Au4Ga3Sb3 (P3m1)

The starting structure is a calculated one, made by putting other elements into a structure from the Materials Project or the Crystallography Open Database and relaxing it with the learned potential PET-OMat.

How was it computed?
The geometry is from r2SCAN (our DFT code, 500 eV cutoff) under symmetry constraints. Values from PBEsol (our DFT code) follow a separate relaxation.

Computing times, on virtual CPUs of a shared Intel Xeon server
Method | k-points | One run
r2SCAN (our DFT code) | 9×9×3 | 3.2 min on 1 CPU
PBEsol (our DFT code) | 9×9×3 | 1.8 min on 1 CPU
revTPSS (VASP) | 9×9×3 | not given
HISS (our DFT code) | 9×9×3 | 91 s on 12 CPUs
HSE06 (our DFT code) | 9×9×3 | 82 s on 12 CPUs
One run is the wall time to compute the 10-atom cell from scratch, at fixed geometry with those k-points, plus any analysis of its bands, orbitals and charges, which differs between methods.

The density of states is a broadened average over interpolated bands, and can be 20% or more from the value at the Fermi level itself.

Where are the atoms?
The crystal is trigonal (P3m1). Its primitive cell in JSON:
{"lattice_angstrom": [[4.4041, 0.0, 0.0], [-2.2021, 3.8141, 0.0], [0.0, 0.0, 13.16]], "species": ["Ga", "Ga", "Ga", "Sb", "Sb", "Sb", "Au", "Au", "Au", "Au"], "fractional": [[0.0, 0.0, 0.4248], [0.0, 0.0, 0.7764], [0.3333, 0.6667, 0.2908], [0.3333, 0.6667, 0.9191], [0.6667, 0.3333, 0.1251], [0.6667, 0.3333, 0.5941], [0.0, 0.0, 0.0008], [0.0, 0.0, 0.2288], [0.3333, 0.6667, 0.4871], [0.3333, 0.6667, 0.7109]]}

What is known of its stability?
At 0 K, PBEsol finds no imaginary vibration at the zone centre.

What does the calculation predict?
Formation energy (eV/atom): r2SCAN gives −0.074, PBEsol gives −0.120
Volume per atom (Å³): r2SCAN gives 22.11, PBEsol gives 21.68
Bulk modulus (GPa): r2SCAN gives 86, PBEsol gives 91
Density of states at E_F (states/eV per atom): r2SCAN gives 0.36, PBEsol gives 0.38

It has no band gap in r2SCAN, and the states at the Fermi level are mainly Sb p and Ga p. It has none in HISS or HSE06 either. MS1 in the program VASP has no result, as its relaxation didn't settle in 14 steps.